Crystal record: Sr2Hg4AlInSi2 (C2)

This crystal was built from SrZn2AlSi (Imm2) by replacing 50% of the Al by In in an ordered pattern, then replacing Zn by Hg.

The geometry is from r2SCAN (our DFT code, 500 eV cutoff) under symmetry constraints. Values from PBEsol (our DFT code) and r2SCAN+SOC (our DFT code) follow a separate relaxation.

Computing times, on virtual CPUs of a shared AMD EPYC server
Method | k-points | One run
r2SCAN (our DFT code) | 6×5×6 | 2.8 min on 1 CPU
PBEsol (our DFT code) | 6×5×6 | 2.1 min on 1 CPU
r2SCAN+SOC (our DFT code) | 6×5×6 | 2.4 min on 4 CPUs
rMS-RPBEl (VASP) | 6×5×6 | not given
HSE06 (our DFT code) | 6×5×6 | 96 s on 8 CPUs
HSE12 (our DFT code) | 6×5×6 | 1.8 min on 8 CPUs
One run is the wall time to compute the 10-atom cell from scratch, at fixed geometry with those k-points, plus any analysis of its bands, orbitals and charges, which differs between methods.

The density of states is a broadened average over interpolated bands, and can be 20% or more from the value at the Fermi level itself.

Property | r2SCAN | PBEsol | r2SCAN+SOC
Formation energy (eV/atom) | −0.290 | −0.324 | −0.345
Volume per atom (Å³) | 24.01 | 23.28 | 23.68
Bulk modulus (GPa) | n/a | 57 | n/a
Density of states at E_F (states/eV per atom) | 0.23 | 0.25 | 0.24
Shear modulus (GPa) | n/a | 25 | n/a
Debye temperature from elasticity (K) | n/a | 200 | n/a

It has no band gap in r2SCAN. It has none in HSE06 or HSE12 either.

At 0 K, r2SCAN finds no imaginary vibration at the zone centre.

The crystal is monoclinic (C2). Its primitive cell in JSON:
{"lattice_angstrom": [[4.425, 4.6183, 0.0], [4.4448, -4.6377, 0.0], [-2.2125, -2.3092, -5.8492]], "species": ["In", "Al", "Si", "Si", "Hg", "Hg", "Hg", "Hg", "Sr", "Sr"], "fractional": [[0.9959, 0.75, 0.4918], [0.5088, 0.25, 0.5176], [0.3991, 0.0088, 0.7766], [0.8775, 0.4912, 0.7766], [0.1213, 0.4711, 0.2138], [0.5925, 0.0289, 0.2138], [0.5088, 0.75, 0.5175], [0.0198, 0.25, 0.5395], [0.9969, 0.9887, 0.9982], [0.5013, 0.5113, 0.9982]]}